Computed properties of Ag6AlIn5O12 (P-31m)

This crystal was modelled from AgInO2 (P63/mmc) by replacing 16.7% of the In by Al in an ordered pattern.

PBEsol: plane-wave DFT (VASP), gave the structure
HSEsol: hybrid DFT (VASP), at the PBEsol geometry
MACE-MPA-0: machine-learned potential, relaxed for itself

Computing times, on virtual CPUs of a shared server
Method | k-points | One run
PBEsol (VASP) | 4×4×2 | 3.9 min on 2 CPUs
HSEsol (VASP) | 2×2×1 | 12 min on 2 CPUs
MACE-MPA-0 | n/a | 1.7 s on 1 CPU
One run is the wall time to compute the 24-atom cell from scratch, at fixed geometry with those k-points, plus any analysis of its bands, orbitals and charges, which differs between methods.

The HSEsol k-mesh misses a band edge, which was reached by a step of 0.08 eV along the PBEsol bands.

data_Ag6AlIn5O12
_symmetry_space_group_name_H-M 'P-31m'
_symmetry_Int_Tables_number 162
_cell_length_a 5.569
_cell_length_b 5.569
_cell_length_c 12.486
_cell_angle_alpha 90
_cell_angle_beta 90
_cell_angle_gamma 120
loop_
_atom_site_label
_atom_site_fract_x
_atom_site_fract_y
_atom_site_fract_z
O1 0 0.3336 0.4109
O2 0 0.3015 0.0806
Ag1 0 0.3208 0.2458
Al1 0 0 0
In1 0.3333 0.6667 0
In2 0 0 0.5
In3 0.3333 0.6667 0.5

Al has 6 O at 1.96 Å; In has 6 O at 2.16 to 2.20 Å.

At 0 K, MACE-MPA-0 finds no imaginary vibration at the zone centre. Its PBEsol energy of mixing from AgInO2 and AgAlO2 in the P63/mmc structure is +20 meV/atom.

Band gap (eV): PBEsol gives 0.45, HSEsol gives 1.77
Formation energy (eV/atom): PBEsol gives −1.246, MACE-MPA-0 gives −1.317
Volume per atom (Å³): PBEsol gives 13.97, MACE-MPA-0 gives 14.73
Bulk modulus (GPa): MACE-MPA-0 gives 108
Harmonic-mean electron mass (m_e): PBEsol gives 0.320

In PBEsol the gap is indirect; the valence edge is mainly Ag d and O p; the conduction edge is mainly Ag d, In s and O s.